Crystal record: Al6AsP2Sb3 (C2/m)

Al6AsP2Sb3 was built from In2AsSb (R-3m; itself made from InSb by substitution) by replacing 66.7% of the As by P in an ordered pattern, then replacing In by Al.

The geometry is from r2SCAN (our DFT code, 500 eV cutoff) under symmetry constraints. Values from PBEsol (our DFT code), the machine-learned potential PET-OMAD-S and BEEF-vdW (VASP) follow a separate relaxation.

Computing times, on virtual CPUs of a shared AMD EPYC server
Method | k-points | One run
r2SCAN (our DFT code) | 6×6×5 | 1.7 min on 1 CPU
PBEsol (our DFT code) | 6×6×5 | 73 s on 1 CPU
BEEF-vdW (VASP) | 6×6×5 | not given
HSE06 (our DFT code) | 6×6×5 | 94 s on 6 CPUs
PET-OMAD-S | n/a | under 1 s on 1 CPU
One run is the wall time to compute the 12-atom cell from scratch, at fixed geometry with those k-points, plus any analysis of its bands, orbitals and charges, which differs between methods.

The formation energy's elemental references include orthorhombic P. BEEF-vdW is a GGA with nonlocal correlation for dispersion forces, fitted with surface chemistry in mind. The density of states is a broadened average over interpolated bands, and can be 20% or more from the value at the Fermi level itself.

The crystal is monoclinic (C2/m). Its primitive cell in fractional coordinates:
a, b, c = 6.476, 6.478, 6.931 Å; α, β, γ = 108°, 98.89°, 59.99°
P 0.3334 0.8333 0.5
P 0.9999 0.5 0.5
As 0.6667 0.1667 0.5
Al 0.0098 0.752 0.2864
Al 0.3235 0.0952 0.2864
Al 0.6667 0.4399 0.2884
Al 0.6667 0.8935 0.7116
Al 0.0098 0.2382 0.7136
Al 0.3235 0.5813 0.7136
Sb 0.9967 0.0017 0
Sb 0.3367 0.3317 0
Sb 0.6667 0.6667 0

Property | r2SCAN | PBEsol | PET-OMAD-S | BEEF-vdW
Formation energy (eV/atom) | −0.134 | −0.149 | −0.146 | −0.078
Volume per atom (Å³) | 19.95 | 19.66 | 19.56 | 20.35
Bulk modulus (GPa) | n/a | 81 | 75 | n/a
Density of states within 0.4 eV of E_F (states/eV per atom) | 0.33 | 0.36 | n/a | 0.37
Highest phonon at Γ (cm⁻¹) | 312 | 307 | 302 | n/a

It has no band gap in r2SCAN. It has none in HSE06 either.

At 0 K, r2SCAN finds no imaginary vibration at the zone centre.